Relaxed structures: CaPS3

One point defect at a time was put into CaPS3: P-on-S antisite; Ca interstitial. The perfect cell has 40 atoms. Its lattice was held, and the atoms relaxed.

CaPS3 (R-3), relaxed in r2SCAN+D3(BJ):
{"group": "R-3", "cell": {"a": 6.487, "c": 19.311}, "sites": [["Ca", "6c", 0, 0, 0.183], ["P", "6c", 0, 0, 0.4428], ["S", "18f", 0.0134, 0.3895, 0.253]]}

CaPS3 (R-3), relaxed in rVV10:
{"group": "R-3", "cell": {"a": 6.53, "c": 19.284}, "sites": [["Ca", "6c", 0, 0, 0.183], ["P", "6c", 0, 0, 0.4419], ["S", "18f", 0.0112, 0.6241, 0.2544]]}

A neutral P-on-S antisite in CaPS3 (R-3), 40-atom cell, spin-polarized, relaxed in r2SCAN+D3(BJ):
40
Lattice="0 -7.4902 -6.4369 6.4867 3.7451 -6.4369 6.4867 -3.7451 6.4369" pbc="T T T"
Ca 6.494 -3.772 -9.35
P 3.259 -5.625 -8.557
P 9.731 -5.596 -8.54
P 6.467 -0.011 -8.532
S 7.794 -5.881 -8
S 4.015 -3.825 -7.998
S 7.648 -1.572 -7.968
S 2.073 -7.804 -4.887
S 8.541 -7.832 -4.894
S 5.653 -5.568 -4.895
S 12.255 -5.544 -4.89
S 1.938 -3.471 -4.856
P 8.462 -3.441 -4.861
S 5.185 -2.209 -4.892
S 9.022 0.074 -4.865
S 5.175 2.105 -4.899
P 6.426 -3.748 -4.392
Ca 9.771 -5.67 -3.577
Ca 6.497 -0.054 -3.609
Ca 3.215 -5.605 -3.535
Ca 6.478 -7.478 -2.894
Ca 3.225 -1.868 -2.844
Ca 9.768 -1.812 -2.825
P 6.5 -3.743 -2.162
S 7.81 -9.607 -1.55
S 7.692 -5.29 -1.601
S 4.576 -4.002 -1.563
S 11.015 -4.011 -1.56
S 7.233 -1.945 -1.571
S 4.452 0.319 -1.57
S 3.972 -7.533 -1.53
S 0.727 -1.956 -1.522
S 10.943 0.372 -1.522
S 5.309 -5.93 1.581
S 8.974 -3.692 1.562
S 5.198 -1.613 1.565
P 6.492 -7.485 2.132
P 3.262 -1.857 2.123
P 9.727 -1.888 2.11
Ca 6.496 -3.737 2.902

A neutral P-on-S antisite in CaPS3 (R-3), 40-atom cell, spin-polarized, relaxed in rVV10:
40
Lattice="0 -7.54 -6.428 6.5299 3.77 -6.428 6.5299 -3.77 6.428" pbc="T T T"
Ca 6.532 -3.795 -9.339
P 3.279 -5.662 -8.526
P 9.79 -5.634 -8.507
P 6.509 -0.012 -8.502
S 7.825 -5.918 -7.96
S 4.045 -3.836 -7.962
S 7.708 -1.598 -7.931
S 8.584 -7.874 -4.913
S 2.078 -7.841 -4.907
S 5.695 -5.621 -4.909
S 12.325 -5.593 -4.913
S 1.967 -3.496 -4.877
P 8.543 -3.456 -4.916
S 5.213 -2.215 -4.906
S 9.075 0.06 -4.884
S 5.22 2.118 -4.921
P 6.486 -3.772 -4.413
Ca 9.826 -5.704 -3.58
Ca 6.537 -0.053 -3.607
Ca 3.243 -5.641 -3.533
Ca 6.522 -7.526 -2.879
Ca 3.247 -1.882 -2.836
Ca 9.833 -1.826 -2.824
P 6.551 -3.768 -2.144
S 7.754 -5.338 -1.564
S 7.846 -9.671 -1.516
S 4 -7.57 -1.494
S 4.598 -4.027 -1.534
S 11.071 -4.04 -1.533
S 0.739 -1.958 -1.491
S 7.294 -1.943 -1.543
S 4.488 0.308 -1.539
S 11.017 0.359 -1.489
S 9.023 -3.731 1.535
S 5.247 -1.62 1.542
S 5.34 -5.955 1.551
P 6.536 -7.536 2.109
P 3.281 -1.868 2.103
P 9.788 -1.903 2.09
Ca 6.538 -3.76 2.901

A neutral Ca interstitial in CaPS3 (R-3), 40-atom cell, spin-polarized, relaxed in r2SCAN+D3(BJ):
{"group": "R-3", "cell": {"a": 12.973, "c": 19.311}, "sites": [["Ca", "3b", 0, 0, 0.5], ["Ca", "6c", 0, 0, 0.3047], ["Ca", "18f", 0.0036, 0.4996, 0.6636], ["P", "6c", 0, 0, 0.0576], ["P", "18f", 0.0037, 0.5002, 0.0578], ["S", "18f", 0.003, 0.3505, 0.0879], ["S", "18f", 0.003, 0.8511, 0.0873], ["S", "18f", 0.0106, 0.8427, 0.4069], ["S", "18f", 0.0157, 0.1989, 0.24]]}

A neutral Ca interstitial in CaPS3 (R-3), 40-atom cell, spin-polarized, relaxed in rVV10:
{"group": "R-3", "cell": {"a": 13.06, "c": 19.284}, "sites": [["Ca", "3b", 0, 0, 0.5], ["Ca", "6c", 0, 0, 0.3046], ["Ca", "18f", 0.0039, 0.4997, 0.6635], ["P", "6c", 0, 0, 0.0587], ["P", "18f", 0.0034, 0.5001, 0.0588], ["S", "18f", 0.0027, 0.8498, 0.0889], ["S", "18f", 0.0029, 0.3493, 0.0896], ["S", "18f", 0.0085, 0.8413, 0.4079], ["S", "18f", 0.014, 0.1973, 0.2386]]}
